Relaxed structures: RuRh2

Films of RuRh2 with (11-20) faces were cut to different thicknesses. Each has the bulk's composition, and bare surfaces. Indices refer to the conventional cell of the ordered crystal (P-3m1). On the cubic axes of the simpler crystal in which Ru and Rh aren't told apart, (11-20) is of the type {110}. The in-plane lattice was held at the bulk's, and all atoms relaxed.

RuRh2 (P-3m1), relaxed in r2SCAN:
{"group": "P-3m1", "cell": {"a": 2.682, "c": 6.574}, "sites": [["Rh", "2d", "1/3", "2/3", 0.3277], ["Ru", "1a", 0, 0, 0]]}

The (11-20) surface of RuRh2 (P-3m1), 4.0 Å film, relaxed in r2SCAN:
9
Lattice="6.574 0 0 0 4.6458 0 0 0 15.6699" pbc="T T F"
Rh 4.438 0.794 6.592
Ru 0 2.323 6.638
Rh 2.136 3.852 6.592
Ru 0 0 7.835
Rh 2.166 1.544 7.835
Rh 4.408 3.102 7.835
Ru 0 2.323 9.031
Rh 4.438 0.794 9.078
Rh 2.136 3.852 9.078

The (11-20) surface of RuRh2 (P-3m1), 4.0 Å film, relaxed in PBEsol:
9
Lattice="6.5403 0 0 0 4.6235 0 0 0 15.6699" pbc="T T F"
Rh 4.412 0.79 6.595
Ru 0 2.312 6.641
Rh 2.128 3.834 6.595
Ru 0 0 7.835
Rh 2.159 1.533 7.835
Rh 4.381 3.091 7.835
Ru 0 2.312 9.029
Rh 4.412 0.79 9.075
Rh 2.128 3.834 9.075

The (11-20) surface of RuRh2 (P-3m1), 5.3 Å film, relaxed in r2SCAN:
12
Lattice="6.574 0 0 0 4.6458 0 0 0 17.0049" pbc="T T F"
Rh 4.459 0.816 6.605
Rh 2.115 3.829 6.605
Ru 0 2.323 6.716
Ru 0 0 7.748
Rh 2.184 1.533 7.723
Rh 4.39 3.112 7.723
Rh 4.39 0.789 9.282
Ru 0 2.323 9.257
Rh 2.184 3.856 9.282
Ru 0 0 10.289
Rh 2.115 1.506 10.4
Rh 4.459 3.139 10.4

The (11-20) surface of RuRh2 (P-3m1), 5.3 Å film, relaxed in PBEsol:
12
Lattice="6.5403 0 0 0 4.6235 0 0 0 17.0049" pbc="T T F"
Rh 4.422 0.805 6.616
Rh 2.118 3.819 6.616
Ru 0 2.312 6.71
Rh 2.169 1.529 7.746
Rh 4.372 3.094 7.746
Ru 0 0 7.762
Ru 0 2.312 9.243
Rh 4.372 0.783 9.259
Rh 2.169 3.841 9.259
Ru 0 0 10.295
Rh 2.118 1.507 10.389
Rh 4.422 3.116 10.389

The (11-20) surface of RuRh2 (P-3m1), 6.7 Å film, relaxed in r2SCAN:
15
Lattice="6.574 0 0 0 4.6458 0 0 0 18.3399" pbc="T T F"
Rh 4.441 0.783 6.594
Rh 2.133 3.863 6.594
Ru 0 2.323 6.664
Ru 0 0 7.805
Rh 2.168 1.555 7.76
Rh 4.406 3.091 7.76
Rh 4.411 0.77 9.17
Ru 0 2.323 9.17
Rh 2.163 3.876 9.17
Ru 0 0 10.535
Rh 2.168 1.555 10.58
Rh 4.406 3.091 10.58
Rh 4.441 0.783 11.746
Ru 0 2.323 11.676
Rh 2.133 3.863 11.746

The (11-20) surface of RuRh2 (P-3m1), 6.7 Å film, relaxed in PBEsol:
15
Lattice="6.5403 0 0 0 4.6235 0 0 0 18.3399" pbc="T T F"
Rh 4.411 0.778 6.606
Rh 2.129 3.846 6.606
Ru 0 2.312 6.666
Ru 0 0 7.818
Rh 2.159 1.547 7.781
Rh 4.381 3.077 7.781
Rh 4.387 0.766 9.17
Ru 0 2.312 9.17
Rh 2.153 3.858 9.17
Ru 0 0 10.522
Rh 2.159 1.547 10.559
Rh 4.381 3.077 10.559
Rh 4.411 0.778 11.734
Ru 0 2.312 11.673
Rh 2.129 3.846 11.734
